Relaxed structures: In4TeSeS2

Biaxial strain was applied to In4TeSeS2 in the (0001) plane. Positive strain is tensile. Indices refer to the conventional cell of the ordered crystal (P3m1). The atoms and the rest of the lattice relaxed, so that the only stress is the imposed one.

In4TeSeS2 (P3m1), -3% biaxial strain in the (0001) plane, relaxed in PBE+D3(BJ):
{"group": "P3m1", "cell": {"a": 3.916, "c": 16.904}, "sites": [["In", "1b", "1/3", "2/3", 0.4291], ["In", "1b", "1/3", "2/3", 0.5935], ["In", "1c", "2/3", "1/3", 0.0803], ["In", "1c", "2/3", "1/3", 0.9151], ["S", "1a", 0, 0, 0.1498], ["S", "1c", "2/3", "1/3", 0.6628], ["Se", "1a", 0, 0, 0.8356], ["Te", "1c", "2/3", "1/3", 0.3338]]}

In4TeSeS2 (P3m1), -1.5% biaxial strain in the (0001) plane, relaxed in PBE+D3(BJ):
{"group": "P3m1", "cell": {"a": 3.976, "c": 16.725}, "sites": [["In", "1b", "1/3", "2/3", 0.4283], ["In", "1b", "1/3", "2/3", 0.5947], ["In", "1c", "2/3", "1/3", 0.0812], ["In", "1c", "2/3", "1/3", 0.9141], ["S", "1a", 0, 0, 0.1493], ["S", "1c", "2/3", "1/3", 0.6626], ["Se", "1a", 0, 0, 0.8358], ["Te", "1c", "2/3", "1/3", 0.3341]]}

In4TeSeS2 (P3m1), +1.5% biaxial strain in the (0001) plane, relaxed in PBE+D3(BJ):
{"group": "P3m1", "cell": {"a": 4.097, "c": 16.318}, "sites": [["In", "1b", "1/3", "2/3", 0.4263], ["In", "1b", "1/3", "2/3", 0.5974], ["In", "1c", "2/3", "1/3", 0.0836], ["In", "1c", "2/3", "1/3", 0.9118], ["S", "1a", 0, 0, 0.1486], ["S", "1c", "2/3", "1/3", 0.6623], ["Se", "1a", 0, 0, 0.8359], ["Te", "1c", "2/3", "1/3", 0.3341]]}

In4TeSeS2 (P3m1), +3% biaxial strain in the (0001) plane, relaxed in PBE+D3(BJ):
{"group": "P3m1", "cell": {"a": 4.158, "c": 16.089}, "sites": [["In", "1b", "1/3", "2/3", 0.4251], ["In", "1b", "1/3", "2/3", 0.5989], ["In", "1c", "2/3", "1/3", 0.0851], ["In", "1c", "2/3", "1/3", 0.9106], ["S", "1a", 0, 0, 0.1485], ["S", "1c", "2/3", "1/3", 0.6622], ["Se", "1a", 0, 0, 0.836], ["Te", "1c", "2/3", "1/3", 0.3337]]}

In4TeSeS2 (P3m1), +3% biaxial strain in the (0001) plane, other dimensions held, relaxed in PBE+D3(BJ):
{"group": "P3m1", "cell": {"a": 4.158, "c": 16.532}, "sites": [["In", "1b", "1/3", "2/3", 0.4268], ["In", "1b", "1/3", "2/3", 0.5967], ["In", "1c", "2/3", "1/3", 0.0831], ["In", "1c", "2/3", "1/3", 0.9124], ["S", "1a", 0, 0, 0.1455], ["S", "1c", "2/3", "1/3", 0.6591], ["Se", "1a", 0, 0, 0.8391], ["Te", "1c", "2/3", "1/3", 0.3372]]}
